Crystal record: VNbO4 (Pbcn)

This crystal was built from VNbO4 (Pc; itself made from VO2 by substitution) by relaxing it anew from a structure of space group P21/c.

Method
The geometry is from PBEsol (VASP, 520 eV cutoff) under symmetry constraints. Values from the machine-learned potential SevenNet-0 follow a separate relaxation.

Computing times, on virtual CPUs of a shared server
Method | k-points | One run
PBEsol (VASP) | 7×6×3 | 3.8 min on 16 CPUs
SCAN (VASP) | 7×6×3 | 25 min on 16 CPUs
SevenNet-0 | n/a | under 1 s on 1 CPU
One run is the wall time to compute the 24-atom cell from scratch, at fixed geometry with those k-points, plus any analysis of its bands, orbitals and charges, which differs between methods.

The cell relaxed into a higher symmetry, space group 60. The density of states is a broadened average over interpolated bands, and can be 20% or more from the value at the Fermi level itself. PBEsol often misses the gap of magnetic compounds like this one. Bulk VNbO4 (P21/c) was computed with parallel spins. At its relaxed geometry under PBEsol, one antiparallel start ends about 145 meV per magnetic atom higher, and no other order was tried.

Structure
{"space_group": "Pbcn (No. 60)", "abc_angstrom": [4.578, 11.475, 4.828], "angles": [90, 90, 90], "sites": [["O", "8d", 0.2718, 0.1876, 0.4249], ["O", "8d", 0.2438, 0.437, 0.4185], ["V", "4c", 0, 0.5597, 0.25], ["Nb", "4c", 0, 0.1774, 0.75]]}

Stability
At 0 K, SevenNet-0 finds it unstable, with imaginary vibration at the zone centre (down to 81i cm⁻¹).

Properties
Property | Method and value
Formation energy (eV/atom) | PBEsol gives −2.619
Spin moment per atom (μB) | PBEsol gives 0.33
Volume per atom (Å³) | PBEsol gives 10.57, SevenNet-0 gives 11.33
Density of states within 0.4 eV of E_F (states/eV per atom) | PBEsol gives 0.37

It has no band gap in PBEsol, and the states at the Fermi level are mainly V d and Nb d.

Experiment
A sample of this composition has been made, with a cell that fits P42/mnm (Ding et al., 2023).